Trigonal Bi6MoO12 from first principles

The starting structure is a calculated one from the Alexandria database (agm003687818).

How was it computed?
HSE06: hybrid DFT (our DFT code), gave the structure
r2SCAN: meta-GGA DFT (our DFT code), relaxed for itself
PET-MAD-S 1.6: machine-learned potential, relaxed for itself
PBEsol: plane-wave DFT (our DFT code), relaxed for itself

Computing times, on virtual CPUs of a shared AMD EPYC server
Method | k-points | One run
HSE06 (our DFT code) | 4×4×4 | 61 s on 4 CPUs
HSE06 (VASP) | 2×2×2 | not given
PBEsol (our DFT code) | 4×4×4 | 34 s on 1 CPU
r2SCAN (our DFT code) | 4×4×4 | 51 s on 1 CPU
rSCAN (VASP) | 4×4×4 | not given
HSEsol (VASP) | 2×2×2 | not given
PET-MAD-S 1.6 | n/a | under 1 s on 1 CPU
One run is the wall time to compute the 19-atom cell from scratch, at fixed geometry with those k-points, plus any analysis of its bands, orbitals and charges, which differs between methods. Semilocal runs correct the energies, forces and stresses of HSE06 (VASP) for a coarse k-mesh, and a single run's time leaves them out.

Where are the atoms?
The crystal is trigonal, R-3 (No. 148, hexagonal axes), with a = 10.468 Å, c = 9.340 Å. Its sites are O 18f (0.1665, 0.0400, 0.116), 18f (0.1576, 0.1967, 0.385); Mo 3a (0, 0, 0); Bi 18f (0.1458, 0.4326, 0.004). Bi has 3 O at 2.14 to 2.18 Å; Mo has 6 O at 1.91 Å.

What does the calculation predict?
Property | Method and value
Formation energy (eV/atom) | HSE06 gives −1.288, r2SCAN gives −1.475, PBEsol gives −1.438
Mean static permittivity | PBEsol gives 83.9
Bulk modulus (GPa) | PET-MAD-S 1.6 gives 66, PBEsol gives 92
Long-wavelength refractive index | PBEsol gives 2.82
Shear modulus (GPa) | PET-MAD-S 1.6 gives 27, PBEsol gives 32

What is known of its stability?
At 0 K, PBEsol finds no imaginary vibration at the zone centre.